Relaxed structures: SrCaRu2O6

Biaxial strain was applied to SrCaRu2O6 in the (001) plane. Positive strain is tensile. The atoms and the rest of the lattice relaxed, so that the only stress is the imposed one.

SrCaRu2O6 (I-42m), +1% biaxial strain in the (001) plane, spin-polarized, relaxed in PBEsol (VASP):
{"group": "I-42m", "cell": {"a": 5.479, "c": 7.714}, "sites": [["Ca", "2b", 0, 0, 0.5], ["O", "4c", 0, 0.5, 0], ["O", "8i", 0.1903, 0.1903, 0.2614], ["Ru", "4d", 0, 0.5, 0.25], ["Sr", "2a", 0, 0, 0]]}

SrCaRu2O6 (I-42m), +2% biaxial strain in the (001) plane, spin-polarized, relaxed in PBEsol (VASP):
{"group": "I-42m", "cell": {"a": 5.534, "c": 7.613}, "sites": [["Ca", "2b", 0, 0, 0.5], ["O", "4c", 0, 0.5, 0], ["O", "8i", 0.1904, 0.1904, 0.2616], ["Ru", "4d", 0, 0.5, 0.25], ["Sr", "2a", 0, 0, 0]]}

SrCaRu2O6 (I-42m), +3% biaxial strain in the (001) plane, spin-polarized, relaxed in PBEsol (VASP):
{"group": "I-42m", "cell": {"a": 5.588, "c": 7.548}, "sites": [["Ca", "2b", 0, 0, 0.5], ["O", "4c", 0, 0.5, 0], ["O", "8i", 0.1913, 0.1913, 0.2618], ["Ru", "4d", 0, 0.5, 0.25], ["Sr", "2a", 0, 0, 0]]}

SrCaRu2O6 (I-42m), +3% biaxial strain in the (001) plane, other dimensions held, spin-polarized, relaxed in PBEsol (VASP):
{"group": "I-42m", "cell": {"a": 5.588, "c": 7.873}, "sites": [["Ca", "2b", 0, 0, 0.5], ["O", "4c", 0, 0.5, 0], ["O", "8i", 0.1946, 0.1946, 0.2613], ["Ru", "4d", 0, 0.5, 0.25], ["Sr", "2a", 0, 0, 0]]}
